Computed properties of Rh2InSn (I4/mmm)

The starting structure is a calculated one from the Open Quantum Materials Database.

Structure relaxed by r2SCAN in the program VASP. Also run on that structure: the hybrid HSE06 (VASP). Relaxed separately: PBEsol (GPAW) and SCAN+rVV10 (VASP).

Computing times, on virtual CPUs of a shared Intel Xeon server
Method | k-points | One run
r2SCAN (VASP) | 11×11×11 | not given
r2SCAN (GPAW) | 11×11×11 | 3.7 min on 6 CPUs
PBEsol (GPAW) | 11×11×11 | 3.1 min on 2 CPUs
SCAN+rVV10 (VASP) | 11×11×11 | not given
HSE06 (VASP) | 10×10×10 | not given
One run is the wall time to compute the 4-atom cell from scratch, at fixed geometry with those k-points, plus any analysis of its bands, orbitals and charges, which differs between methods. HSE06 (VASP) takes its exact exchange from every second k-point along each axis.

The Fermi velocity is from interpolated bands, which at times puts it 10 to 20% too low. HSE06 tends to make a metal's bands too wide and its moments too large, so a GGA is often nearer to measurement. SCAN+rVV10 is the meta-GGA SCAN with nonlocal correlation for dispersion forces. The density of states is a broadened average over interpolated bands, and can be 20% or more from the value at the Fermi level itself.

Formation energy (eV/atom): r2SCAN gives −0.413, PBEsol gives −0.415, SCAN+rVV10 gives −0.401
Volume per atom (Å³): r2SCAN gives 16.74, PBEsol gives 16.52, SCAN+rVV10 gives 16.38
Density of states at E_F (states/eV per atom): r2SCAN gives 0.48, HSE06 gives 0.33, PBEsol gives 0.51, SCAN+rVV10 gives 0.44
Highest phonon at Γ (cm⁻¹): PBEsol gives 175
Mean Fermi velocity (10⁵ m/s): r2SCAN gives 5.3, HSE06 gives 7.5, PBEsol gives 4.9, SCAN+rVV10 gives 5.8

It has no band gap in r2SCAN, and the states at the Fermi level are mainly Rh d. It has none in HSE06 either.

At 0 K, PBEsol finds no imaginary vibration at the zone centre. The machine-learned potential MACE-MPA-0 relaxes the crystal into a higher symmetry, or very nearly so.

The crystal is tetragonal (I4/mmm). Its primitive cell in extended XYZ format, in Å:
4
Lattice="-2.1881 2.1881 3.496 2.1881 -2.1881 3.496 2.1881 2.1881 -3.496" pbc="T T T"
Rh 0 2.188 1.748
Rh 2.188 0 1.748
In 0 0 0
Sn 0 0 3.496